Magnetic moments of BaEuCuSi3 (Fddd)

The starting structure is that of Ba2AgSi3 (Fddd), with the Ba on one of its sites replaced by Eu, and Ag replaced by Cu.

VASP relaxed the atoms and the lattice in PBE+U, with PBE PAW potentials (Si, Cu, Ba_sv_GW, Eu), a 520 eV cutoff, Gaussian smearing of 0.1 eV, U = 6 eV on Eu f and 4×4×4 k-points along the computed cell's own vectors. The spins are collinear and spin–orbit coupling is left out, so no moment has an orbital part. An atom's moment is the part within a sphere round it, so the atoms' moments needn't add up to the cell's. In a test, a search of spin orders like the one below ended with antiparallel spins for three in four known antiferromagnets, and with parallel ones for seven in eight ferromagnets.

Computing times, on virtual CPUs of a shared Intel Xeon server
Method | k-points | Work | Runs | Total CPU time
PBE+U (VASP) | 4×4×4 | 1 cell of 24 atoms, relaxed | 6 | 51 h
A total includes any relaxation, mostly from another method's geometry, and further runs for band edges, spin states, other properties or references, whose cells and meshes can differ.

The PBE+U formation energy is against the pure elements, each relaxed by the same method, and has no fitted corrections. In a test on known compounds, such values lay typically 0.05 eV per atom from measured enthalpies, and over 0.18 in one case of ten. It doesn't show whether the crystal is stable against other compounds.

The crystal is orthorhombic (Fddd). Its 24-atom cell in POSCAR format:
BaEuCuSi3
1.0
0 7.1779 9.5271
4.1685 0 9.5271
4.1685 7.1779 0
Si Cu Ba Eu
12 4 4 4
Direct
0.3393 0.6647 0.828
0.168 0.828 0.6647
0.828 0.168 0.3393
0.6647 0.3393 0.168
0.9107 0.5853 0.422
0.082 0.422 0.5853
0.422 0.082 0.9107
0.9171 0.5829 0.9171
0.6671 0.3329 0.6671
0.3329 0.6671 0.3329
0.5829 0.9171 0.5829
0.5853 0.9107 0.082
0.0828 0.4172 0.0828
0.1672 0.8328 0.1672
0.4172 0.0828 0.4172
0.8328 0.1672 0.8328
0.1256 0.1256 0.3744
0.8756 0.8756 0.1244
0.1244 0.1244 0.8756
0.3744 0.3744 0.1256
0.6217 0.6217 0.3783
0.3783 0.3783 0.6217
0.6283 0.6283 0.8717
0.8717 0.8717 0.6283

Spin moments in μB, in the same order of atoms:
PBE+U: 0.00 0.00 0.00 0.00 0.00 0.00 0.00 0.00 0.00 0.00 0.00 0.00 0.00 0.00 0.00 0.00 0.01 −0.01 0.01 −0.01 6.73 −6.73 6.73 −6.73

Net spin moment of the 24-atom cell: PBE+U gives 0.00 μB
Formation energy: PBE+U gives −0.453 eV/atom
Volume: PBE+U gives 23.75 Å³ per atom

In PBE+U the state given has antiparallel spins that cancel, and no gap or one of under 0.1 eV. Its spins started with sizes of 7 μB on Eu. The crystal was first relaxed from a start with parallel spins, and two other patterns of signs were then tried at that geometry. The lower lay 4 meV per atom of Eu below the first state, so it was relaxed in its turn and is the one given. The first had parallel spins, with a net moment of 28.30 μB for this cell. So small a difference leaves the true order open. The relaxation kept the symmetry of the atoms and their starting spins. Any distortions of under 0.02 Å were then averaged out.